TaTi2S4Se2 (P-3m1)

TaTi2S4Se2 was derived from TaSn2S4Se2 (P-3m1; itself made from SnS2 by substitution) by replacing Sn by Ti.

How was it computed?
PBE+D3(BJ): plane-wave DFT (GPAW), gave the structure

Computing times, on virtual CPUs of a shared server
Method | k-points | One run
PBE+D3(BJ) (GPAW) | 11×11×2 | 2 min on 2 CPUs
One run is the wall time to compute the 9-atom cell from scratch, at fixed geometry with those k-points, plus any analysis of its bands, orbitals and charges, which differs between methods.

The density of states is a broadened average over interpolated bands, and can be 20% or more from the value at the Fermi level itself. The formation energy's elemental references include the S8 molecule.

Where are the atoms?
data_TaTi2S4Se2
_symmetry_space_group_name_H-M 'P-3m1'
_symmetry_Int_Tables_number 164
_cell_length_a 3.385
_cell_length_b 3.385
_cell_length_c 17.297
_cell_angle_alpha 90
_cell_angle_beta 90
_cell_angle_gamma 120
loop_
_atom_site_label
_atom_site_fract_x
_atom_site_fract_y
_atom_site_fract_z
S1 0.3333 0.6667 0.088
S2 0.3333 0.6667 0.4225
Se1 0.6667 0.3333 0.2484
Ti1 0 0 0.343
Ta1 0 0 0

What does the calculation predict?
Method | Formation energy (eV/atom) | Volume per atom (Å³) | Density of states at E_F (states/eV per atom)
PBE+D3(BJ) | −1.242 | 19.07 | 0.34

It has no band gap in PBE+D3(BJ), and the states at the Fermi level are mainly Ta d and Ti d.